Relaxed structures: TaNb3PN3

In TaNb3PN3, every P atom was replaced by Sb or Bi. Each began in the structure of TaNb3PN3, and the atoms and the lattice relaxed within its symmetry.

TaNb3PN3 (Cm), relaxed in LDA (SIESTA):
{"group": "Cm", "cell": {"a": 10.938, "b": 2.923, "c": 6.094, "beta": 105.79}, "sites": [["N", "2a", 0.1679, 0.5, 0.5827], ["N", "2a", 0.4162, 0.5, 0.4606], ["N", "2a", 0.4168, 0.5, 0.9549], ["Nb", "2a", 0.257, 0, 0.857], ["Nb", "2a", 0.4907, 0, 0.2498], ["Nb", "2a", 0.497, 0, 0.7417], ["P", "2a", 0.1688, 0.5, 0.0864], ["Ta", "2a", 0.255, 0, 0.4016]]}

TaNb3SbN3 (Cm), relaxed in PBEsol (our DFT code):
{"group": "Cm", "cell": {"a": 10.535, "b": 2.924, "c": 8.021, "beta": 114.09}, "sites": [["N", "2a", 0.1593, 0.5, 0.5875], ["N", "2a", 0.4001, 0.5, 0.4988], ["N", "2a", 0.4256, 0.5, 0.8441], ["Nb", "2a", 0.0074, 0.5, 0.7212], ["Nb", "2a", 0.2796, 0, 0.811], ["Nb", "2a", 0.459, 0, 0.3374], ["Sb", "2a", 0.2147, 0.5, 0.0965], ["Ta", "2a", 0.2238, 0, 0.4382]]}

TaNb3SbN3 (Cm), relaxed in HSE06 (our DFT code):
{"group": "Cm", "cell": {"a": 10.538, "b": 2.925, "c": 8.077, "beta": 113.88}, "sites": [["N", "2a", 0.0758, 0, 0.1574], ["N", "2a", 0.1, 0, 0.4993], ["N", "2a", 0.3407, 0, 0.4128], ["Nb", "2a", 0.0417, 0.5, 0.6607], ["Nb", "2a", 0.2209, 0.5, 0.1912], ["Nb", "2a", 0.4931, 0, 0.2791], ["Sb", "2a", 0.282, 0, 0.9032], ["Ta", "2a", 0.2764, 0.5, 0.5615]]}

TaNb3BiN3 (Cm), relaxed in PBEsol (our DFT code):
{"group": "Cm", "cell": {"a": 10.488, "b": 2.941, "c": 8.301, "beta": 113.34}, "sites": [["Bi", "2a", 0.2891, 0, 0.9018], ["N", "2a", 0.0765, 0, 0.1657], ["N", "2a", 0.0997, 0, 0.5008], ["N", "2a", 0.3404, 0, 0.4113], ["Nb", "2a", 0.0352, 0.5, 0.6518], ["Nb", "2a", 0.2227, 0.5, 0.1975], ["Nb", "2a", 0.4937, 0, 0.2836], ["Ta", "2a", 0.2732, 0.5, 0.5527]]}

TaNb3BiN3 (Cm), relaxed in HSE06 (our DFT code):
{"group": "Cm", "cell": {"a": 10.493, "b": 2.945, "c": 8.346, "beta": 113.33}, "sites": [["Bi", "2a", 0.2147, 0.5, 0.0981], ["N", "2a", 0.1596, 0.5, 0.5887], ["N", "2a", 0.3999, 0.5, 0.5006], ["N", "2a", 0.4224, 0.5, 0.8332], ["Nb", "2a", 0.0062, 0.5, 0.7166], ["Nb", "2a", 0.2776, 0, 0.8015], ["Nb", "2a", 0.4634, 0, 0.3489], ["Ta", "2a", 0.2257, 0, 0.4472]]}

TaNb3BiN3 (Cm), relaxed in LDA (SIESTA):
{"group": "Cm", "cell": {"a": 10.431, "b": 2.932, "c": 8.272, "beta": 113.21}, "sites": [["Bi", "2a", 0.2093, 0.5, 0.0982], ["N", "2a", 0.1598, 0.5, 0.5885], ["N", "2a", 0.4002, 0.5, 0.4988], ["N", "2a", 0.4239, 0.5, 0.8346], ["Nb", "2a", 0.0064, 0.5, 0.7159], ["Nb", "2a", 0.277, 0, 0.8024], ["Nb", "2a", 0.4655, 0, 0.348], ["Ta", "2a", 0.2273, 0, 0.4484]]}
